Computed properties of In8Al2As8BiSb (Pm)

This crystal was built from In4AlAs4Sb (R3m; itself made from InAs by substitution) by replacing 50% of the Sb by Bi in an ordered pattern.

Method
Structure relaxed by r2SCAN in the program VASP. Also run on that structure: the hybrid HSE06 (VASP). Relaxed separately: PBEsol (VASP).

Computing times, on virtual CPUs of a shared Intel Xeon server
Method | k-points | One run
r2SCAN (VASP) | 5×3×1 | 4.6 min on 4 CPUs
PBEsol (VASP) | 5×3×1 | 8.1 min on 1 CPU
r2SCAN+rVV10 (VASP) | 5×3×1 | 32 min on 2 CPUs
r2SCAN-L (VASP) | 5×3×1 | 2.8 min on 8 CPUs
B1WC (VASP) | 3×2×1 | 4.9 min on 8 CPUs
HSE06 (VASP) | 3×2×1 | 6.3 min on 8 CPUs
One run is the wall time to compute the 20-atom cell from scratch, at fixed geometry with those k-points, plus any analysis of its bands, orbitals and charges, which differs between methods.

Spin-orbit coupling is left out of the properties listed below, though the crystal holds Bi and Sb.

Properties
Property | Method and value
Band gap (eV) | r2SCAN gives 0.00, HSE06 gives 0.16, PBEsol gives 0.00
Formation energy (eV/atom) | r2SCAN gives −0.346, PBEsol gives −0.161
Volume per atom (Å³) | r2SCAN gives 29.00, PBEsol gives 28.73

It has no band gap in r2SCAN. The tight-binding model GFN1-xTB has no result, as it failed a test of convergence.

Stability
At 0 K, the machine-learned potential PET-MAD-S 1.6+D3(BJ) finds no imaginary vibration in a supercell of 40 atoms.

Structure
The crystal is monoclinic (Pm). Its primitive cell in POSCAR format:
In8Al2As8BiSb
1.0
4.3465 0 0
0 -7.5336 -0.0017
0 2.5072 -17.7106
Al As In Bi Sb
2 8 8 1 1
Direct
0 0.1579 0.4614
0.5 0.6477 0.4626
0 0.9995 0.9966
0.5 0.4995 0.9979
0.5 0.8997 0.1954
0 0.397 0.1962
0 0.2017 0.5995
0.5 0.6999 0.6006
0.5 0.0997 0.798
0 0.5995 0.7995
0.5 0.8496 0.0458
0 0.3481 0.0466
0 0.747 0.2433
0.5 0.2487 0.2466
0.5 0.0503 0.6488
0 0.55 0.6507
0 0.9495 0.8473
0.5 0.4487 0.8485
0 0.8035 0.4072
0.5 0.3024 0.4077